Computed properties of Ag3SbTe4 (I-42m)

This crystal was modelled from Cu3SbTe4 (I-42m) by replacing Cu by Ag.

The DFT code relaxed the cell in r2SCAN, with the DFT code's soft PAW datasets, plane waves to 500 eV, Gaussian smearing of 0.1 eV. A copy was also relaxed with PBEsol, the machine-learned potential MACE-MPA-0 and r2SCAN+D3(BJ).

Computing times, on virtual CPUs of a shared AMD EPYC server
Method | k-points | One run
r2SCAN | 9×9×9 | 3.5 min on 1 CPU
PBEsol | 9×9×9 | 1.9 min on 1 CPU
r2SCAN+D3(BJ) | 9×9×9 | 1.7 min on 1 CPU
HSE06 | 9×9×9 | 1.8 min on 16 CPUs
HSE12s | 9×9×9 | 90 s on 16 CPUs
MACE-MPA-0 | n/a | under 1 s on 1 CPU
One run is the wall time to compute the 8-atom cell from scratch, at fixed geometry with those k-points, plus any analysis of its bands, orbitals and charges, which differs between methods.

The density of states is a broadened average over interpolated bands, and can be 20% or more from the value at the Fermi level itself.

The crystal is tetragonal (I-42m). Its primitive cell in extended XYZ format, in Å:
8
Lattice="-3.2302 3.2302 6.3672 3.2302 -3.2302 6.3672 3.2302 3.2302 -6.3672" pbc="T T T"
Ag 0 0 0
Ag 3.23 0 3.184
Ag 0 3.23 3.184
Sb 0 0 6.367
Te -1.607 1.607 7.991
Te 1.607 1.607 4.743
Te 1.607 -1.607 7.991
Te 1.623 1.623 -1.624

Property | r2SCAN | PBEsol | MACE-MPA-0 | r2SCAN+D3(BJ)
Formation energy (eV/atom) | −0.055 | 0.030 | −0.065 | −0.010
Volume per atom (Å³) | 33.22 | 31.95 | 34.17 | 32.53
Bulk modulus (GPa) | n/a | 47 | 35 | n/a
Density of states at E_F (states/eV per atom) | 0.15 | 0.30 | n/a | 0.14
Shear modulus (GPa) | n/a | 11 | 8 | n/a
Debye temperature from elasticity (K) | n/a | 144 | 120 | n/a
Highest phonon at Γ (cm⁻¹) | 173 | 165 | 157 | n/a

It has no band gap in r2SCAN.

At 0 K, r2SCAN finds no imaginary vibration at the zone centre.